Relaxed structures: Pt2In3

In Pt2In3, one In atom in 18 (6-fold site) was replaced by Cr, Ru or Pd. All runs used one cell of 30 atoms, in which the atoms and the lattice relaxed.

Cr substituting for In (6-fold site) in Pt2In3 (P-3m1), 1 in 18, spin-polarized, relaxed in PBEsol (Quantum ESPRESSO):
{"group": "P-31m", "cell": {"a": 7.841, "c": 11.028}, "sites": [["Cr", "1a", 0, 0, 0], ["In", "1b", 0, 0, 0.5], ["In", "2c", "1/3", "2/3", 0], ["In", "2d", "1/3", "2/3", 0.5], ["In", "6k", 0, 0.3215, 0.8268], ["In", "6k", 0, 0.3391, 0.3233], ["Pt", "6k", 0, 0.3315, 0.5811], ["Pt", "6k", 0, 0.332, 0.0779]]}

Ru substituting for In (6-fold site) in Pt2In3 (P-3m1), 1 in 18, relaxed in PBEsol (Quantum ESPRESSO):
{"group": "P-31m", "cell": {"a": 7.856, "c": 10.981}, "sites": [["In", "1b", 0, 0, 0.5], ["In", "2c", "1/3", "2/3", 0], ["In", "2d", "1/3", "2/3", 0.5], ["In", "6k", 0, 0.304, 0.8302], ["In", "6k", 0, 0.3442, 0.3246], ["Pt", "6k", 0, 0.3304, 0.5829], ["Pt", "6k", 0, 0.344, 0.0798], ["Ru", "1a", 0, 0, 0]]}

Pd substituting for In (6-fold site) in Pt2In3 (P-3m1), 1 in 18, relaxed in PBEsol (Quantum ESPRESSO):
{"group": "P-31m", "cell": {"a": 7.854, "c": 11.0}, "sites": [["In", "1b", 0, 0, 0.5], ["In", "2c", "1/3", "2/3", 0], ["In", "2d", "1/3", "2/3", 0.5], ["In", "6k", 0, 0.3107, 0.8296], ["In", "6k", 0, 0.3425, 0.3242], ["Pd", "1a", 0, 0, 0], ["Pt", "6k", 0, 0.3304, 0.5819], ["Pt", "6k", 0, 0.343, 0.0806]]}
